Crystal record: Mg2CdZnSeS3 (Pm)

Mg2CdZnSeS3 was built from Mg2CdZnTe4 (Amm2; itself made from MgCdTe2 by substitution) by replacing Te by Se, then replacing 75% of the Se by S in an ordered pattern.

How was it computed?
Structure relaxed by r2SCAN in our DFT code. Relaxed separately: the hybrid HSE06 (VASP) and PBEsol (our DFT code).

Computing times, on virtual CPUs of a shared AMD EPYC server
Method | k-points | One run
r2SCAN (our DFT code) | 6×4×4 | 90 s on 1 CPU
PBEsol (our DFT code) | 6×4×4 | 58 s on 1 CPU
r2SCAN+D3(BJ)-ATM (our DFT code) | 6×4×4 | 44 s on 1 CPU
OFR2 (VASP) | 6×4×4 | not given
DD-r2SCANH (our DFT code) | 4×2×2 | 88 s on 1 CPU
HSE06 (VASP) | 4×3×3 | not given
One run is the wall time to compute the 8-atom cell from scratch, at fixed geometry with those k-points, plus any analysis of its bands, orbitals and charges, which differs between methods. One run of DD-r2SCANH (our DFT code) leaves out the run for its permittivity. Semilocal runs correct the energies, forces and stresses of HSE06 (VASP) for a coarse k-mesh, and a single run's time leaves them out.

The formation energy's elemental references include the S8 molecule. The HSE06 k-mesh is coarse, which can put its gap about 0.05 eV off.

Where are the atoms?
The crystal is monoclinic (Pm). Its primitive cell in POSCAR format:
Mg2CdZnSeS3
1.0
4.0366 0 0
0 4.0469 5.6898
0 -4.0765 5.7109
Mg Zn Cd S Se
2 1 1 3 1
Direct
0.5 0.0004 0.5014
0.5 0.4944 0.9897
0 0.4964 0.5095
0 0.0075 0.9949
0.5 0.1305 0.1345
0 0.1379 0.6132
0.5 0.6198 0.6182
0 0.613 0.1386

What does the calculation predict?
Property | r2SCAN | HSE06 | PBEsol
Band gap (eV) | 2.50 | 3.01 | 1.84
Formation energy (eV/atom) | −1.224 | −1.151 | −1.014
Volume per atom (Å³) | 23.36 | 23.48 | 23.02
Mean static permittivity | 7.8 | n/a | 8.3
Bulk modulus (GPa) | n/a | n/a | 59
Harmonic-mean electron mass (m_e) | 0.218 | n/a | 0.186

In r2SCAN the gap is direct; the valence edge is mainly Se p and S p; the conduction edge is mainly Zn s, Mg s and S s. The hybrid DD-r2SCANH in our DFT code disagrees on the band gap, giving 3.77 eV.

What is known of its stability?
At 0 K, r2SCAN finds no imaginary vibration at the zone centre. Its r2SCAN energy of mixing from Mg2CdZnSe4 and Mg2CdZnS4 in the Amm2 structure is +7 meV/atom.